Relaxed structures: Ti3MoCN

In Ti3MoCN, every Mo atom was replaced by V, Cr or Ta. Each began in the structure of Ti3MoCN, and the atoms and the lattice relaxed within its symmetry.

Ti3MoCN (Amm2), unstable to distortion according to a learned potential, relaxed in PBEsol:
{"group": "Amm2", "cell": {"a": 3.036, "b": 6.972, "c": 6.964}, "sites": [["C", "2b", 0.5, 0, 0.4985], ["Mo", "2a", 0, 0, 0.705], ["N", "2a", 0, 0, 0.004], ["Ti", "2a", 0, 0, 0.2949], ["Ti", "4e", 0.5, 0.2011, 0.9988]]}

Ti3CrCN (Amm2), held on the lattice of Ti3MoCN, spin-polarized, relaxed in PBEsol:
{"group": "Amm2", "cell": {"a": 3.036, "b": 6.972, "c": 6.964}, "sites": [["C", "2b", 0.5, 0, 0.5143], ["Cr", "2a", 0, 0, 0.7006], ["N", "2a", 0, 0, 0.9933], ["Ti", "2a", 0, 0, 0.2993], ["Ti", "4e", 0.5, 0.1995, 0.9963]]}
